Relaxed structures: KNaTl2Br4

In KNaTl2Br4, one Tl atom in 8 (site 1 of 2) was replaced by Cd, In or Pb. All runs used one cell of 32 atoms, in which the atoms and the lattice relaxed.

KNaTl2Br4 (P2/m), relaxed in PBEsol (VASP):
{"group": "P2/m", "cell": {"a": 7.821, "b": 4.513, "c": 7.936, "beta": 109.11}, "sites": [["Br", "2m", 0.2671, 0, 0.77], ["Br", "2n", 0.2575, 0.5, 0.2362], ["K", "1a", 0, 0, 0], ["Na", "1e", 0.5, 0.5, 0], ["Tl", "1f", 0, 0.5, 0.5], ["Tl", "1g", 0.5, 0, 0.5]]}

Cd substituting for Tl (site 1 of 2) in KNaTl2Br4 (P2/m), 1 in 8, spin-polarized, relaxed in r2SCAN (VASP):
32
Lattice="5.2825 0 7.6568 -7.8865 9.0873 -0.0121 -7.8865 -9.0873 -0.0121" pbc="T T T"
K -7.9 -4.569 0.009
Na -3.92 -2.364 0.014
Na -11.807 -2.18 0.002
K -7.891 -0.028 0.007
K -0.014 0.025 0.021
K -7.891 4.572 0.007
Na -3.891 2.272 0.076
Br -10.687 -4.413 1.605
Br -2.8 -0.131 1.617
Br -6.369 -6.816 1.728
Br -10.591 0.037 1.712
Br -10.591 4.506 1.712
Br -6.456 -2.285 1.757
Br -6.468 2.272 1.761
Br -6.456 6.828 1.757
Tl -9.244 -2.316 3.744
Tl -5.256 -9.054 3.784
Tl -5.256 -4.578 3.784
Tl -1.357 -2.228 3.756
Tl -5.216 -0.01 3.771
Tl -9.165 2.272 3.843
Tl -5.216 4.553 3.771
Cd -1.257 2.272 4.277
Br -4.029 -2.275 5.842
Br 0.015 0.166 5.823
Br -3.829 2.272 5.772
Br 0.015 4.377 5.823
Br -4.029 6.818 5.842
Br -4.039 -6.816 5.857
Br 0.123 -4.533 5.914
Br -7.763 -0.011 5.902
Na -6.577 2.272 7.63

Cd substituting for Tl (site 1 of 2) in KNaTl2Br4 (P2/m), 1 in 8, spin-polarized, relaxed in PBEsol (VASP):
32
Lattice="5.2419 0 7.492 -7.8274 9.0025 -0.0109 -7.8274 -9.0025 -0.0109" pbc="T T T"
K -7.855 -4.517 0.017
Na -3.904 -2.29 0.003
Na -11.731 -2.211 -0.008
K -0.027 0.016 0.028
Na -11.826 2.25 0.024
Na -3.881 2.25 0.047
Br -10.572 -4.421 1.665
Br -6.426 -2.25 1.741
Br -2.745 -0.08 1.676
Br -10.506 0.045 1.681
Br -6.425 2.25 1.75
Br -10.506 4.456 1.681
Br -6.426 6.751 1.741
Br -6.461 -6.752 1.813
Tl -5.198 -4.505 3.716
Tl -9.156 -2.276 3.685
Tl -1.329 -2.226 3.696
Tl -13.025 0.004 3.705
Tl -5.197 -0.004 3.714
Tl -5.197 4.504 3.714
Tl -9.103 2.25 3.754
Cd -1.181 2.25 3.983
Br -3.721 2.25 5.521
Br -3.998 -6.752 5.706
Br -3.994 -2.252 5.71
Br 0.041 0.123 5.659
Br 0.041 4.377 5.659
Br -3.994 6.753 5.71
Br 0.1 -4.511 5.792
Br -7.728 0.009 5.781
K -2.58 -0.002 7.47
K -2.58 4.502 7.47

In substituting for Tl (site 1 of 2) in KNaTl2Br4 (P2/m), 1 in 8, relaxed in r2SCAN (VASP):
{"group": "C2/m", "cell": {"a": 15.779, "b": 18.176, "c": 9.284, "beta": 124.67}, "sites": [["Br", "4i", 0.2376, 0.5, 0.2329], ["Br", "4i", 0.2382, 0, 0.2335], ["Br", "8j", 0.0022, 0.3754, 0.7734], ["Br", "8j", 0.0023, 0.125, 0.774], ["Br", "8j", 0.2374, 0.25, 0.2325], ["In", "2d", 0, 0.5, 0.5], ["K", "8j", 0.2499, 0.3751, 0.9998], ["Na", "2a", 0, 0, 0], ["Na", "2b", 0, 0.5, 0], ["Na", "4g", 0, 0.2497, 0], ["Tl", "2c", 0, 0, 0.5], ["Tl", "4h", 0, 0.2503, 0.5], ["Tl", "8j", 0.25, 0.375, 0.5]]}

In substituting for Tl (site 1 of 2) in KNaTl2Br4 (P2/m), 1 in 8, relaxed in PBEsol (VASP):
{"group": "C2/m", "cell": {"a": 15.64, "b": 18.049, "c": 9.14, "beta": 124.86}, "sites": [["Br", "4i", 0.2394, 0.5, 0.2363], ["Br", "4i", 0.2403, 0, 0.2371], ["Br", "8j", 0.0014, 0.125, 0.7701], ["Br", "8j", 0.0015, 0.3756, 0.7692], ["Br", "8j", 0.2391, 0.2501, 0.2359], ["In", "2d", 0, 0.5, 0.5], ["K", "8j", 0.25, 0.375, 0.9999], ["Na", "2a", 0, 0, 0], ["Na", "2b", 0, 0.5, 0], ["Na", "4g", 0, 0.2501, 0], ["Tl", "2c", 0, 0, 0.5], ["Tl", "4h", 0, 0.2502, 0.5], ["Tl", "8j", 0.2499, 0.375, 0.5]]}

Pb substituting for Tl (site 1 of 2) in KNaTl2Br4 (P2/m), 1 in 8, spin-polarized, relaxed in r2SCAN (VASP):
{"group": "C2/m", "cell": {"a": 16.002, "b": 17.49, "c": 9.664, "beta": 126.03}, "sites": [["Br", "4i", 0.2382, 0.5, 0.7443], ["Br", "4i", 0.2419, 0.5, 0.2377], ["Br", "8j", 0.0017, 0.1228, 0.7801], ["Br", "8j", 0.0024, 0.3786, 0.79], ["Br", "8j", 0.2402, 0.2477, 0.2353], ["K", "8j", 0.2488, 0.1255, 0.9949], ["Na", "2a", 0, 0, 0], ["Na", "2b", 0, 0.5, 0], ["Na", "4g", 0, 0.2468, 0], ["Pb", "2d", 0, 0.5, 0.5], ["Tl", "2c", 0, 0, 0.5], ["Tl", "4h", 0, 0.2748, 0.5], ["Tl", "8j", 0.2486, 0.1263, 0.504]]}

Pb substituting for Tl (site 1 of 2) in KNaTl2Br4 (P2/m), 1 in 8, spin-polarized, relaxed in PBEsol (VASP):
{"group": "C2/m", "cell": {"a": 15.864, "b": 17.311, "c": 9.526, "beta": 126.17}, "sites": [["Br", "4i", 0.2375, 0.5, 0.741], ["Br", "4i", 0.2435, 0.5, 0.2409], ["Br", "8j", 0.0007, 0.123, 0.7759], ["Br", "8j", 0.0021, 0.38, 0.7857], ["Br", "8j", 0.2416, 0.2477, 0.2385], ["K", "8j", 0.2482, 0.1255, 0.9945], ["Na", "2a", 0, 0, 0], ["Na", "2b", 0, 0.5, 0], ["Na", "4g", 0, 0.2475, 0], ["Pb", "2d", 0, 0.5, 0.5], ["Tl", "2c", 0, 0, 0.5], ["Tl", "4h", 0, 0.2745, 0.5], ["Tl", "8j", 0.2485, 0.1262, 0.5036]]}
